Relaxed structures: ScTe

The amount of W in ScTe was varied, by putting it in place of one Sc atom in cells of 36, 16 and 8 atoms. In each cell the atoms and the lattice relaxed.

ScTe (P63/mmc), relaxed in LDA (GPAW):
{"group": "P6_3/mmc", "cell": {"a": 3.994, "c": 6.877}, "sites": [["Sc", "2a", 0, 0, 0], ["Te", "2c", "1/3", "2/3", 0.25]]}

ScTe (P63/mmc), relaxed in TPSS (VASP):
{"group": "P6_3/mmc", "cell": {"a": 4.099, "c": 7.016}, "sites": [["Sc", "2a", 0, 0, 0], ["Te", "2c", "1/3", "2/3", 0.25]]}

W substituting for Sc in ScTe (P63/mmc), 5.56% W, relaxed in r2SCAN (our DFT code):
{"group": "R-3m", "cell": {"a": 12.302, "c": 20.803}, "sites": [["Sc", "3b", 0, 0, 0.5], ["Sc", "6c", 0, 0, 0.1707], ["Sc", "6c", 0, 0, 0.3351], ["Sc", "18f", 0, 0.326, 0], ["Sc", "18g", 0, 0.3376, 0.5], ["Te", "18h", 0.1063, 0.2127, 0.917], ["Te", "18h", 0.1085, 0.5542, 0.2492], ["Te", "18h", 0.1093, 0.5547, 0.9192], ["W", "3a", 0, 0, 0]]}

W substituting for Sc in ScTe (P63/mmc), 5.56% W, relaxed in PBEsol (our DFT code):
{"group": "R-3m", "cell": {"a": 11.913, "c": 21.163}, "sites": [["Sc", "3b", 0, 0, 0.5], ["Sc", "6c", 0, 0, 0.1733], ["Sc", "6c", 0, 0, 0.3353], ["Sc", "18f", 0, 0.3213, 0], ["Sc", "18g", 0, 0.3367, 0.5], ["Te", "18h", 0.1052, 0.2104, 0.9154], ["Te", "18h", 0.1073, 0.5537, 0.9205], ["Te", "18h", 0.1081, 0.5541, 0.2494], ["W", "3a", 0, 0, 0]]}

W substituting for Sc in ScTe (P63/mmc), 5.56% W, relaxed in HSE06 (our DFT code):
{"group": "R-3m", "cell": {"a": 12.135, "c": 20.992}, "sites": [["Sc", "3b", 0, 0, 0.5], ["Sc", "6c", 0, 0, 0.1734], ["Sc", "6c", 0, 0, 0.3358], ["Sc", "18f", 0, 0.3212, 0], ["Sc", "18g", 0, 0.3371, 0.5], ["Te", "18h", 0.1052, 0.2104, 0.9153], ["Te", "18h", 0.1075, 0.5538, 0.2493], ["Te", "18h", 0.108, 0.554, 0.9208], ["W", "3a", 0, 0, 0]]}

W substituting for Sc in ScTe (P63/mmc), 5.56% W, relaxed in HSE12s (our DFT code):
{"group": "R-3m", "cell": {"a": 12.169, "c": 20.904}, "sites": [["Sc", "3b", 0, 0, 0.5], ["Sc", "6c", 0, 0, 0.1724], ["Sc", "6c", 0, 0, 0.3358], ["Sc", "18f", 0, 0.3228, 0], ["Sc", "18g", 0, 0.3372, 0.5], ["Te", "18h", 0.1056, 0.2112, 0.9158], ["Te", "18h", 0.1077, 0.5539, 0.2492], ["Te", "18h", 0.1085, 0.5543, 0.9204], ["W", "3a", 0, 0, 0]]}

W substituting for Sc in ScTe (P63/mmc), 12.5% W, relaxed in r2SCAN (our DFT code):
16
Lattice="-4.0089 0.0144 7.0651 4.0089 0.0144 7.0651 4.0089 6.9652 0.0141" pbc="T T T"
Sc 2.019 3.287 3.524
Sc -0.012 0.198 3.639
Te -0.012 4.68 5.063
Te 3.997 4.653 5.267
Te -2.081 1.152 5.523
Te 2.058 1.152 5.523
Sc 1.814 3.828 7.051
Sc 6.18 3.828 7.051
W -0.012 6.542 7.089
Sc 3.997 6.845 7.132
Te 3.997 2.241 8.605
Te -0.012 2.352 8.729
Te 1.93 5.865 8.974
Te 6.065 5.865 8.974
Sc -0.012 0.219 10.628
Sc 1.966 3.301 10.589

W substituting for Sc in ScTe (P63/mmc), 12.5% W, relaxed in PBEsol (our DFT code):
16
Lattice="-3.8908 0.0099 7.0905 3.8908 0.0099 7.0905 3.8908 6.832 0.0099" pbc="T T T"
Sc 1.938 3.202 3.527
Sc -0.011 0.23 3.653
Te -0.011 4.602 5.107
Te 3.88 4.571 5.241
Te -2.026 1.142 5.563
Te 2.003 1.142 5.563
Sc 1.792 3.748 7.078
Sc 5.967 3.748 7.078
W -0.011 6.451 7.124
Sc 3.88 6.676 7.152
Te 3.88 2.17 8.587
Te -0.011 2.286 8.744
Te 1.872 5.736 9.022
Te 5.887 5.736 9.022
Sc 1.931 3.211 10.617
Sc -0.011 0.22 10.663

W substituting for Sc in ScTe (P63/mmc), 12.5% W, relaxed in HSE06 (our DFT code):
16
Lattice="-3.9576 0.009 7.079 3.9576 0.009 7.079 3.9576 6.9164 0.0089" pbc="T T T"
Sc 1.996 3.233 3.529
Sc -0.011 0.225 3.654
Te -0.011 4.653 5.052
Te 3.946 4.621 5.255
Te -2.056 1.143 5.555
Te 2.033 1.143 5.555
Sc 1.79 3.816 7.059
Sc 6.103 3.816 7.059
W -0.011 6.487 7.103
Sc 3.946 6.774 7.147
Te 3.946 2.196 8.578
Te -0.011 2.324 8.72
Te 1.9 5.81 9.012
Te 5.993 5.81 9.012
Sc -0.011 0.237 10.647
Sc 1.938 3.242 10.608

W substituting for Sc in ScTe (P63/mmc), 12.5% W, relaxed in HSE12s (our DFT code):
16
Lattice="-3.9634 0.011 7.0743 3.9634 0.011 7.0743 3.9634 6.9151 0.0108" pbc="T T T"
Sc 2 3.24 3.526
Sc -0.011 0.219 3.649
Te -0.011 4.65 5.048
Te 3.952 4.622 5.258
Te -2.058 1.145 5.55
Te 2.035 1.145 5.55
Sc 1.791 3.814 7.055
Sc 6.112 3.814 7.055
W -0.011 6.487 7.097
Sc 3.952 6.781 7.148
Te 3.952 2.2 8.578
Te -0.011 2.327 8.719
Te 1.903 5.812 9.005
Te 6.001 5.812 9.005
Sc -0.011 0.234 10.643
Sc 1.941 3.251 10.6

W substituting for Sc in ScTe (P63/mmc), 25% W, relaxed in r2SCAN (our DFT code):
8
Lattice="4.3542 0 0 -2.1771 3.7708 0 0 0 12.3302" pbc="T T T"
W 0 0 0
Te 0 2.514 1.199
Sc 0 0 2.733
Te 2.177 1.257 4.507
Sc 0 0 6.165
Te 0 2.514 7.823
Sc 0 0 9.598
Te 2.177 1.257 11.131

W substituting for Sc in ScTe (P63/mmc), 25% W, relaxed in PBEsol (our DFT code):
8
Lattice="4.2939 0 0 -2.147 3.7187 0 0 0 12.2077" pbc="T T T"
W 0 0 0
Te 0 2.479 1.191
Sc 0 0 2.743
Te 2.147 1.24 4.463
Sc 0 0 6.104
Te 0 2.479 7.745
Sc 0 0 9.464
Te 2.147 1.24 11.016

W substituting for Sc in ScTe (P63/mmc), 25% W, relaxed in LDA (GPAW):
8
Lattice="4.2415 0 0 -2.1207 3.6732 0 0 0 12.099" pbc="T T T"
W 0 0 0
Te 0 2.449 1.197
Sc 0 0 2.736
Te 2.121 1.224 4.427
Sc 0 0 6.05
Te 0 2.449 7.672
Sc 0 0 9.363
Te 2.121 1.224 10.902

W substituting for Sc in ScTe (P63/mmc), 25% W, relaxed in TPSS (VASP):
8
Lattice="4.3448 0 0 -2.1724 3.7627 0 0 0 12.3569" pbc="T T T"
W 0 0 0
Te 0 2.508 1.2
Sc 0 0 2.753
Te 2.172 1.254 4.513
Sc 0 0 6.178
Te 0 2.508 7.844
Sc 0 0 9.604
Te 2.172 1.254 11.157

W substituting for Sc in ScTe (P63/mmc), 25% W, relaxed in HSE06 (our DFT code):
8
Lattice="4.3488 0 0 -2.1744 3.7662 0 0 0 12.2491" pbc="T T T"
W 0 0 0
Te 0 2.511 1.168
Sc 0 0 2.687
Te 2.174 1.255 4.476
Sc 0 0 6.125
Te 0 2.511 7.773
Sc 0 0 9.562
Te 2.174 1.255 11.081

W substituting for Sc in ScTe (P63/mmc), 25% W, relaxed in HSE12s (our DFT code):
8
Lattice="4.3436 0 0 -2.1718 3.7616 0 0 0 12.2631" pbc="T T T"
W 0 0 0
Te 0 2.508 1.169
Sc 0 0 2.693
Te 2.172 1.254 4.482
Sc 0 0 6.132
Te 0 2.508 7.781
Sc 0 0 9.57
Te 2.172 1.254 11.094
